Relaxed structures: Ag3Zn3Sn2

The amount of Al in strained Ag3Zn3Sn2 was varied, by putting it in place of one Zn atom (site 1 of 3) in cells of 32 and 16 atoms. In each cell the atoms and the lattice normal to the strained plane relaxed.

Ag3Zn3Sn2 (Pm), under -0.5% of biaxial strain in the (010) plane (on the ordered crystal's own axes), relaxed in PBEsol (VASP):
{"group": "Pm", "cell": {"a": 5.566, "b": 4.316, "c": 6.093, "beta": 90.85}, "sites": [["Ag", "1a", 0.2685, 0, 0.1507], ["Ag", "1a", 0.4999, 0, 0.7421], ["Ag", "1b", 0.9803, 0.5, 0.2565], ["Sn", "1a", 0.0019, 0, 0.5979], ["Sn", "1b", 0.4952, 0.5, 0.4005], ["Zn", "1a", 0.7495, 0, 0.1227], ["Zn", "1b", 0.2431, 0.5, 0.8731], ["Zn", "1b", 0.7616, 0.5, 0.8564]]}

Al substituting for Zn (site 1 of 3) in Ag3Zn3Sn2 (Pm), under -0.5% of biaxial strain in the (010) plane (on the ordered crystal's own axes), 8.33% Al, relaxed in PBEsol (VASP):
32
Lattice="0 0 8.6905 6.0208 5.5548 4.3453 -6.1661 5.5762 -4.3453" pbc="T T T"
Zn -0.801 1.389 0
Ag -1 4.084 0
Sn -3.786 5.564 0
Al -0.858 6.972 0
Ag -1.073 9.633 0
Zn 0.835 1.328 2.169
Sn -2.445 2.825 2.188
Zn 0.715 4.188 2.168
Ag -1.605 5.702 2.17
Zn 0.848 6.874 2.195
Sn -2.55 8.39 2.207
Zn 0.655 9.77 2.159
Zn -0.796 1.409 4.345
Ag 1.52 2.771 4.345
Ag -0.962 4.106 4.345
Sn 2.356 5.535 4.345
Sn -3.726 5.554 4.345
Zn -0.822 6.978 4.345
Ag 1.493 8.347 4.345
Ag -0.997 9.659 4.345
Zn 0.835 1.328 6.521
Sn -2.445 2.825 6.503
Zn 0.715 4.188 6.522
Ag -1.605 5.702 6.521
Ag 4.454 5.659 6.521
Zn 0.848 6.874 6.495
Sn -2.55 8.39 6.484
Zn 0.655 9.77 6.531
Ag 1.495 2.766 8.691
Sn 2.378 5.529 8.691
Ag 1.439 8.328 8.691
Ag 4.454 5.659 10.86

Al substituting for Zn (site 1 of 3) in Ag3Zn3Sn2 (Pm), under -0.5% of biaxial strain in the (010) plane (on the ordered crystal's own axes), 16.7% Al, relaxed in PBEsol (VASP):
16
Lattice="0.0727 -5.5655 -4.3552 0.0727 -5.5655 4.3552 -6.0934 0.0107 4.3552" pbc="T T T"
Ag -1.461 -5.439 -2.17
Zn -0.62 -9.73 0
Ag -0.819 -7.044 0
Sn -3.623 -5.587 0
Al -0.734 -4.15 0
Ag -0.924 -1.481 0
Sn -2.333 -8.301 2.156
Zn -5.229 -6.929 2.183
Ag -1.461 -5.439 2.17
Zn -5.12 -4.248 2.158
Sn -2.406 -2.735 2.2
Ag -4.414 -8.333 4.355
Sn -3.559 -5.572 4.355
Ag -4.532 -2.799 4.355
Zn -5.229 -6.929 6.528
Zn -5.12 -4.248 6.552
